Ta5Mo4Pt (P4/mmm)

The starting structure is a calculated one from the Alexandria database (agm003639130).

The geometry is from r2SCAN (our DFT code, 500 eV cutoff) under symmetry constraints. Single-point runs followed with the hybrid HSE06 (our DFT code). Values from PBEsol (our DFT code) and the machine-learned potential PET-OMAD-S follow a separate relaxation.

Computing times, on virtual CPUs of a shared AMD EPYC server
Method | k-points | One run
r2SCAN (our DFT code) | 9×9×2 | 44 s on 1 CPU
r2SCAN (VASP) | 9×9×2 | not given
PBEsol (our DFT code) | 9×9×2 | 27 s on 1 CPU
r2SCAN+SOC (our DFT code) | 9×9×2 | 54 s on 2 CPUs
HSE06 (our DFT code) | 9×9×2 | 34 s on 6 CPUs
PET-OMAD-S | n/a | under 1 s on 1 CPU
One run is the wall time to compute the 10-atom cell from scratch, at fixed geometry with those k-points, plus any analysis of its bands, orbitals and charges, which differs between methods.

HSE06 tends to make a metal's bands too wide and its moments too large, so a GGA is often nearer to measurement. The density of states is a broadened average over interpolated bands, and can be 20% or more from the value at the Fermi level itself.

Property | Method and value
Formation energy (eV/atom) | r2SCAN gives −0.280, PBEsol gives −0.255, PET-OMAD-S gives −0.272
Volume per atom (Å³) | r2SCAN gives 16.71, PBEsol gives 16.40, PET-OMAD-S gives 16.38
Bulk modulus (GPa) | PBEsol gives 248, PET-OMAD-S gives 223
Density of states at E_F (states/eV per atom) | r2SCAN gives 0.66, HSE06 gives 0.48, PBEsol gives 0.75
Shear modulus (GPa) | PBEsol gives 87, PET-OMAD-S gives 67
Debye temperature from elasticity (K) | PBEsol gives 316, PET-OMAD-S gives 279

It has no band gap in r2SCAN, and the states at the Fermi level are mainly Ta d and Mo d. It has none in HSE06 either.

At 0 K, PBEsol finds no imaginary vibration at the zone centre, though PET-OMAD-S finds it unstable, with imaginary vibration in a supercell of 40 atoms (down to 32i cm⁻¹).

The crystal is tetragonal (P4/mmm). Its primitive cell in POSCAR format:
Ta5Mo4Pt
1.0
3.2427 0 0
0 3.2427 0
0 0 15.8907
Mo Ta Pt
4 5 1
Direct
0.5 0.5 0.1008
0.5 0.5 0.8992
0.5 0.5 0.3038
0.5 0.5 0.6962
0 0 0
0 0 0.2011
0 0 0.7989
0 0 0.3968
0 0 0.6032
0.5 0.5 0.5